Relaxed structures: Ca4H6BrCl

Biaxial strain was applied to Ca4H6BrCl in the (010) plane. Positive strain is tensile. Indices refer to the conventional cell of the ordered crystal (C2/m). On the hexagonal axes of the simpler crystal in which Cl and Br aren't told apart, (010) is of the type {11-20}. The atoms and the rest of the lattice relaxed, so that the only stress is the imposed one.

Ca4H6BrCl (C2/m), -0.75% biaxial strain in the (010) plane, relaxed in r2SCAN:
{"group": "C2/m", "cell": {"a": 14.896, "b": 3.882, "c": 6.657, "beta": 116.5}, "sites": [["Br", "2d", 0, 0.5, 0.5], ["Ca", "4i", 0.1543, 0.5, 0.3186], ["Ca", "4i", 0.1556, 0, 0.8272], ["Cl", "2a", 0, 0, 0], ["H", "4i", 0.1727, 0.5, 0.0062], ["H", "4i", 0.1747, 0, 0.5087], ["H", "4i", 0.248, 0, 0.244]]}

Ca4H6BrCl (C2/m), -0.75% biaxial strain in the (010) plane, relaxed in PBEsol:
{"group": "C2/m", "cell": {"a": 14.663, "b": 3.843, "c": 6.589, "beta": 116.67}, "sites": [["Br", "2d", 0, 0.5, 0.5], ["Ca", "4i", 0.1534, 0.5, 0.3178], ["Ca", "4i", 0.1547, 0, 0.8261], ["Cl", "2a", 0, 0, 0], ["H", "4i", 0.1729, 0.5, 0.0062], ["H", "4i", 0.1745, 0, 0.5083], ["H", "4i", 0.2487, 0, 0.2454]]}

Ca4H6BrCl (C2/m), -0.75% biaxial strain in the (010) plane, relaxed in r2SCAN+D3(BJ):
{"group": "C2/m", "cell": {"a": 14.767, "b": 3.855, "c": 6.609, "beta": 116.52}, "sites": [["Br", "2d", 0, 0.5, 0.5], ["Ca", "4i", 0.1539, 0.5, 0.3183], ["Ca", "4i", 0.1553, 0, 0.8268], ["Cl", "2a", 0, 0, 0], ["H", "4i", 0.1723, 0.5, 0.0058], ["H", "4i", 0.1743, 0, 0.5082], ["H", "4i", 0.2482, 0, 0.2444]]}

Ca4H6BrCl (C2/m), +0.75% biaxial strain in the (010) plane, relaxed in r2SCAN:
{"group": "C2/m", "cell": {"a": 15.121, "b": 3.847, "c": 6.758, "beta": 116.5}, "sites": [["Br", "2d", 0, 0.5, 0.5], ["Ca", "4i", 0.1543, 0.5, 0.3147], ["Ca", "4i", 0.1565, 0, 0.8245], ["Cl", "2a", 0, 0, 0], ["H", "4i", 0.1729, 0.5, 0.005], ["H", "4i", 0.1758, 0, 0.5081], ["H", "4i", 0.2474, 0, 0.2415]]}

Ca4H6BrCl (C2/m), +0.75% biaxial strain in the (010) plane, relaxed in PBEsol:
{"group": "C2/m", "cell": {"a": 14.885, "b": 3.809, "c": 6.688, "beta": 116.67}, "sites": [["Br", "2d", 0, 0.5, 0.5], ["Ca", "4i", 0.1536, 0.5, 0.3146], ["Ca", "4i", 0.1556, 0, 0.8237], ["Cl", "2a", 0, 0, 0], ["H", "4i", 0.1734, 0.5, 0.0058], ["H", "4i", 0.1757, 0, 0.5083], ["H", "4i", 0.2482, 0, 0.2434]]}

Ca4H6BrCl (C2/m), +0.75% biaxial strain in the (010) plane, relaxed in r2SCAN+D3(BJ):
{"group": "C2/m", "cell": {"a": 14.99, "b": 3.821, "c": 6.709, "beta": 116.52}, "sites": [["Br", "2d", 0, 0.5, 0.5], ["Ca", "4i", 0.154, 0.5, 0.3147], ["Ca", "4i", 0.1561, 0, 0.8243], ["Cl", "2a", 0, 0, 0], ["H", "4i", 0.1725, 0.5, 0.0048], ["H", "4i", 0.1754, 0, 0.5078], ["H", "4i", 0.2476, 0, 0.2421]]}

Ca4H6BrCl (C2/m), +1.5% biaxial strain in the (010) plane, relaxed in r2SCAN:
{"group": "C2/m", "cell": {"a": 15.234, "b": 3.829, "c": 6.808, "beta": 116.5}, "sites": [["Br", "2d", 0, 0.5, 0.5], ["Ca", "4i", 0.1544, 0.5, 0.3125], ["Ca", "4i", 0.1569, 0, 0.823], ["Cl", "2a", 0, 0, 0], ["H", "4i", 0.1729, 0.5, 0.0041], ["H", "4i", 0.1764, 0, 0.5076], ["H", "4i", 0.247, 0, 0.24]]}

Ca4H6BrCl (C2/m), +1.5% biaxial strain in the (010) plane, relaxed in PBEsol:
{"group": "C2/m", "cell": {"a": 14.996, "b": 3.792, "c": 6.738, "beta": 116.67}, "sites": [["Br", "2d", 0, 0.5, 0.5], ["Ca", "4i", 0.1537, 0.5, 0.3128], ["Ca", "4i", 0.156, 0, 0.8224], ["Cl", "2a", 0, 0, 0], ["H", "4i", 0.1735, 0.5, 0.0053], ["H", "4i", 0.1763, 0, 0.5081], ["H", "4i", 0.2478, 0, 0.2423]]}

Ca4H6BrCl (C2/m), +1.5% biaxial strain in the (010) plane, relaxed in r2SCAN+D3(BJ):
{"group": "C2/m", "cell": {"a": 15.102, "b": 3.804, "c": 6.759, "beta": 116.52}, "sites": [["Br", "2d", 0, 0.5, 0.5], ["Ca", "4i", 0.1541, 0.5, 0.3126], ["Ca", "4i", 0.1566, 0, 0.8229], ["Cl", "2a", 0, 0, 0], ["H", "4i", 0.1726, 0.5, 0.004], ["H", "4i", 0.1759, 0, 0.5074], ["H", "4i", 0.2472, 0, 0.2407]]}

Ca4H6BrCl (C2/m), +1.5% biaxial strain in the (010) plane, other dimensions held, relaxed in r2SCAN:
{"group": "C2/m", "cell": {"a": 15.234, "b": 3.864, "c": 6.808, "beta": 116.5}, "sites": [["Br", "2d", 0, 0.5, 0.5], ["Ca", "4i", 0.1546, 0.5, 0.3142], ["Ca", "4i", 0.1569, 0, 0.8245], ["Cl", "2a", 0, 0, 0], ["H", "4i", 0.1731, 0.5, 0.0048], ["H", "4i", 0.1763, 0, 0.5082], ["H", "4i", 0.2471, 0, 0.2405]]}

Ca4H6BrCl (C2/m), +1.5% biaxial strain in the (010) plane, other dimensions held, relaxed in PBEsol:
{"group": "C2/m", "cell": {"a": 14.996, "b": 3.826, "c": 6.738, "beta": 116.67}, "sites": [["Br", "2d", 0, 0.5, 0.5], ["Ca", "4i", 0.1538, 0.5, 0.3142], ["Ca", "4i", 0.156, 0, 0.8236], ["Cl", "2a", 0, 0, 0], ["H", "4i", 0.1736, 0.5, 0.0058], ["H", "4i", 0.1762, 0, 0.5084], ["H", "4i", 0.2479, 0, 0.2427]]}

Ca4H6BrCl (C2/m), +1.5% biaxial strain in the (010) plane, other dimensions held, relaxed in r2SCAN+D3(BJ):
{"group": "C2/m", "cell": {"a": 15.102, "b": 3.838, "c": 6.759, "beta": 116.52}, "sites": [["Br", "2d", 0, 0.5, 0.5], ["Ca", "4i", 0.1543, 0.5, 0.3142], ["Ca", "4i", 0.1565, 0, 0.8243], ["Cl", "2a", 0, 0, 0], ["H", "4i", 0.1728, 0.5, 0.0047], ["H", "4i", 0.1758, 0, 0.5079], ["H", "4i", 0.2473, 0, 0.2412]]}
